Relaxed structures: La2Pd6BSn

One point defect at a time was put into La2Pd6BSn: Pd vacancy; La-on-Pd antisite; La interstitial. The perfect cell has 30 atoms. Its lattice was held, and the atoms relaxed.

La2Pd6BSn (C2/m), relaxed in r2SCAN:
{"group": "C2/m", "cell": {"a": 10.059, "b": 5.807, "c": 7.461, "beta": 116.71}, "sites": [["B", "2d", 0, 0.5, 0.5], ["La", "4i", 0.232, 0.5, 0.1956], ["Pd", "4i", 0.229, 0.5, 0.6784], ["Pd", "8j", 0.0255, 0.2456, 0.3217], ["Sn", "2a", 0, 0, 0]]}

La2Pd6BSn (C2/m), relaxed in PBEsol:
{"group": "C2/m", "cell": {"a": 9.97, "b": 5.756, "c": 7.388, "beta": 116.73}, "sites": [["B", "2d", 0, 0.5, 0.5], ["La", "4i", 0.2317, 0.5, 0.195], ["Pd", "4i", 0.2295, 0.5, 0.6777], ["Pd", "8j", 0.0258, 0.2448, 0.322], ["Sn", "2a", 0, 0, 0]]}

A neutral Pd vacancy in La2Pd6BSn (C2/m), 30-atom cell, relaxed in r2SCAN:
29
Lattice="-2.9037 1.6765 6.6649 5.8074 -3.3529 6.6649 8.7112 5.0294 0" pbc="T T T"
La 2.833 1.514 1.524
Pd 5.84 1.656 2.107
Pd 7.229 4.256 2.104
B 5.787 3.35 3.32
Pd 2.917 -0.015 4.499
Pd 1.471 2.508 4.497
Pd 4.294 2.462 4.465
Pd 7.275 2.501 4.497
Pd 10.182 2.511 4.499
Pd 5.775 5.067 4.489
La 0 0 5.229
La 5.821 -0.002 5.485
Sn -2.827 1.632 6.695
Sn 2.872 1.67 6.653
Sn 8.701 1.707 6.653
La 2.914 -1.682 7.883
La 5.913 3.495 8.189
Pd 5.736 -1.683 8.769
Pd 7.293 0.82 8.772
Pd 10.109 0.785 8.765
Pd 4.375 0.912 8.765
Pd 1.544 0.825 8.864
Pd 8.769 3.28 8.864
B -0.045 0.026 9.891
B 5.799 0.019 9.985
Pd 5.823 1.757 11.13
Pd 1.438 -0.83 11.237
Pd 4.306 -0.829 11.154
La 8.72 1.666 12.15

A neutral Pd vacancy in La2Pd6BSn (C2/m), 30-atom cell, relaxed in PBEsol:
29
Lattice="-2.8781 1.6617 6.5987 5.7562 -3.3233 6.5987 8.6343 4.985 0" pbc="T T T"
La 2.82 1.507 1.501
Pd 5.794 1.629 2.102
Pd 7.185 4.212 2.094
B 5.741 3.321 3.291
Pd 2.88 -0.002 4.448
Pd 4.25 2.444 4.422
Pd 10.076 2.492 4.448
Pd 5.715 5.034 4.443
Pd 1.458 2.487 4.467
Pd 7.209 2.478 4.467
La -0.005 0.003 5.161
La 5.76 -0.002 5.414
Sn -2.806 1.62 6.629
Sn 2.852 1.657 6.592
Sn 8.626 1.687 6.592
La 2.898 -1.673 7.79
La 5.861 3.451 8.1
Pd 5.701 -1.682 8.692
Pd 7.243 0.815 8.7
Pd 10.031 0.782 8.676
Pd 4.338 0.892 8.676
Pd 1.542 0.811 8.783
Pd 8.703 3.244 8.783
B -0.073 0.042 9.773
B 5.751 0.014 9.89
Pd 4.255 -0.82 11.042
Pd 5.764 1.744 11.02
Pd 1.413 -0.816 11.124
La 8.638 1.66 12.013

A neutral La-on-Pd antisite in La2Pd6BSn (C2/m), 30-atom cell, relaxed in r2SCAN:
30
Lattice="-2.9037 1.6765 6.6649 5.8074 -3.3529 6.6649 8.7112 5.0294 0" pbc="T T T"
La 2.994 1.799 1.071
Pd 6.819 3.849 1.411
Pd 5.691 1.53 2.251
La 0.324 -0.187 3.089
B 5.9 3.309 3.288
B 2.907 -1.678 3.354
Pd 6.06 4.988 4.449
Pd 1.511 2.397 4.517
Pd 7.391 2.522 4.517
Pd 2.946 -0.03 4.583
Pd 4.436 2.48 4.605
Pd 10.21 2.494 4.583
La 5.883 -0.088 5.176
La 0.037 -0.021 6.318
Sn -2.841 1.64 6.623
Sn 8.77 1.626 6.697
Sn 2.977 1.651 6.697
La 5.746 3.213 7.736
La 2.974 -1.717 7.895
Pd 5.884 -1.125 8.076
Pd 1.427 0.858 8.828
Pd 8.682 3.365 8.828
Pd 7.328 1.012 8.916
Pd 4.286 0.913 8.969
Pd 10.063 0.861 8.969
B 5.892 -0.058 9.953
Pd 1.67 -0.964 10.993
Pd 4.517 -1.036 11.114
Pd 5.878 1.624 11.27
La 8.825 1.655 11.841

A neutral La-on-Pd antisite in La2Pd6BSn (C2/m), 30-atom cell, relaxed in PBEsol:
30
Lattice="-2.8781 1.6617 6.5987 5.7562 -3.3233 6.5987 8.6343 4.985 0" pbc="T T T"
La 2.953 1.762 1.073
Pd 6.749 3.82 1.38
Pd 5.639 1.515 2.229
La 0.288 -0.166 3.081
B 5.861 3.288 3.248
B 2.856 -1.649 3.294
Pd 6 4.946 4.421
Pd 2.927 -0.028 4.534
Pd 1.512 2.374 4.468
Pd 7.334 2.489 4.468
Pd 10.122 2.464 4.534
Pd 4.401 2.459 4.558
La 5.833 -0.083 5.123
La 0.052 -0.03 6.247
Sn -2.811 1.623 6.565
Sn 2.964 1.638 6.633
Sn 8.698 1.599 6.633
La 5.707 3.208 7.672
La 2.948 -1.702 7.813
Pd 5.823 -1.108 7.978
Pd 1.429 0.842 8.735
Pd 8.62 3.326 8.735
Pd 7.264 1.005 8.828
Pd 4.249 0.911 8.888
Pd 9.97 0.85 8.888
B 5.84 -0.073 9.847
Pd 1.636 -0.944 10.893
Pd 4.473 -1.022 11.02
Pd 5.827 1.606 11.156
La 8.745 1.637 11.721

A neutral La interstitial in La2Pd6BSn (C2/m), 30-atom cell, relaxed in r2SCAN:
31
Lattice="-2.9037 1.6765 6.6649 5.8074 -3.3529 6.6649 8.7112 5.0294 0" pbc="T T T"
La 2.805 1.618 0.245
Pd 5.836 1.879 1.828
Pd 1.481 -0.644 1.954
Pd 7.277 4.336 1.973
B 2.824 -1.527 3.2
La 3.494 1.898 3.281
B 5.933 3.517 3.329
Pd 7.323 2.156 4.127
Pd 10.093 2.384 4.286
Pd 1.099 2.368 4.526
Pd 2.497 -0.241 4.916
La 8.282 4.813 5.044
Pd 5.101 3.095 5.34
La 5.74 0.019 5.662
Sn 2.969 1.837 6.482
Sn 8.632 1.757 6.502
La 2.87 -1.525 7.776
La 5.919 3.401 8.097
Pd 5.863 -1.643 8.547
Pd 10.235 0.908 8.484
Pd 7.405 0.751 8.703
Pd 1.407 1.037 8.658
Pd 8.802 3.415 8.663
Pd 4.165 1.048 8.781
B 5.72 0.023 9.707
Pd 11.353 2.095 10.666
Pd 4.145 -0.688 10.943
Pd 5.87 1.607 11.041
Pd 1.372 -0.593 11.098
La 8.687 1.82 12.103
Sn 11.539 3.272 13.101

A neutral La interstitial in La2Pd6BSn (C2/m), 30-atom cell, relaxed in PBEsol:
31
Lattice="-2.8781 1.6617 6.5987 5.7562 -3.3233 6.5987 8.6343 4.985 0" pbc="T T T"
La 2.776 1.61 0.259
Pd 5.793 1.855 1.799
Pd 1.466 -0.632 1.946
Pd 7.218 4.289 1.964
B 2.812 -1.51 3.172
La 3.466 1.867 3.238
B 5.85 3.481 3.295
Pd 7.251 2.135 4.077
Pd 9.993 2.368 4.238
Pd 1.09 2.337 4.494
Pd 2.448 -0.224 4.856
La 8.187 4.779 4.978
Pd 5.065 3.094 5.304
La 5.69 0.03 5.612
Sn 2.951 1.823 6.41
Sn 8.544 1.759 6.433
La 2.858 -1.521 7.667
La 5.882 3.376 8.025
Pd 10.14 0.884 8.384
Pd 5.8 -1.633 8.466
Pd 7.341 0.753 8.622
Pd 1.42 1.012 8.572
Pd 8.751 3.363 8.609
Pd 4.163 1.031 8.67
B 5.681 0.016 9.631
Pd 11.23 2.097 10.531
Pd 4.1 -0.679 10.836
Pd 5.816 1.597 10.942
Pd 1.356 -0.572 11.021
La 8.6 1.793 11.966
Sn 11.439 3.223 12.971
